Relaxed structures: AuAl2

Hydrostatic pressure was applied to AuAl2. The atoms and the lattice relaxed at each pressure.

AuAl2 (Fm-3m), at 4 GPa, relaxed in PBEsol (VASP):
{"group": "Fm-3m", "cell": {"a": 5.937}, "sites": [["Al", "8c", 0.25, 0.25, 0.25], ["Au", "4a", 0, 0, 0]]}

AuAl2 (Fm-3m), at 4 GPa, relaxed in rev-vdW-DF2 (Quantum ESPRESSO):
{"group": "Fm-3m", "cell": {"a": 5.981}, "sites": [["Al", "8c", 0.25, 0.25, 0.25], ["Au", "4a", 0, 0, 0]]}

AuAl2 (Fm-3m), at 4 GPa, relaxed in MS2 (GPAW):
{"group": "Fm-3m", "cell": {"a": 5.951}, "sites": [["Al", "8c", 0.25, 0.25, 0.25], ["Au", "4a", 0, 0, 0]]}

AuAl2 (Fm-3m), at 8 GPa, relaxed in PBEsol (VASP):
{"group": "Fm-3m", "cell": {"a": 5.882}, "sites": [["Al", "8c", 0.25, 0.25, 0.25], ["Au", "4a", 0, 0, 0]]}

AuAl2 (Fm-3m), at 8 GPa, relaxed in rev-vdW-DF2 (Quantum ESPRESSO):
{"group": "Fm-3m", "cell": {"a": 5.922}, "sites": [["Al", "8c", 0.25, 0.25, 0.25], ["Au", "4a", 0, 0, 0]]}

AuAl2 (Fm-3m), at 8 GPa, relaxed in MS2 (GPAW):
{"group": "Fm-3m", "cell": {"a": 5.896}, "sites": [["Al", "8c", 0.25, 0.25, 0.25], ["Au", "4a", 0, 0, 0]]}

AuAl2 (Fm-3m), at 12 GPa, relaxed in PBEsol (VASP):
{"group": "Fm-3m", "cell": {"a": 5.833}, "sites": [["Al", "8c", 0.25, 0.25, 0.25], ["Au", "4a", 0, 0, 0]]}

AuAl2 (Fm-3m), at 12 GPa, relaxed in rev-vdW-DF2 (Quantum ESPRESSO):
{"group": "Fm-3m", "cell": {"a": 5.87}, "sites": [["Al", "8c", 0.25, 0.25, 0.25], ["Au", "4a", 0, 0, 0]]}

AuAl2 (Fm-3m), at 12 GPa, relaxed in MS2 (GPAW):
{"group": "Fm-3m", "cell": {"a": 5.847}, "sites": [["Al", "8c", 0.25, 0.25, 0.25], ["Au", "4a", 0, 0, 0]]}

AuAl2 (Fm-3m), at 16 GPa, relaxed in PBEsol (VASP):
{"group": "Fm-3m", "cell": {"a": 5.789}, "sites": [["Al", "8c", 0.25, 0.25, 0.25], ["Au", "4a", 0, 0, 0]]}

AuAl2 (Fm-3m), at 16 GPa, relaxed in rev-vdW-DF2 (Quantum ESPRESSO):
{"group": "Fm-3m", "cell": {"a": 5.824}, "sites": [["Al", "8c", 0.25, 0.25, 0.25], ["Au", "4a", 0, 0, 0]]}

AuAl2 (Fm-3m), at 16 GPa, relaxed in MS2 (GPAW):
{"group": "Fm-3m", "cell": {"a": 5.803}, "sites": [["Al", "8c", 0.25, 0.25, 0.25], ["Au", "4a", 0, 0, 0]]}
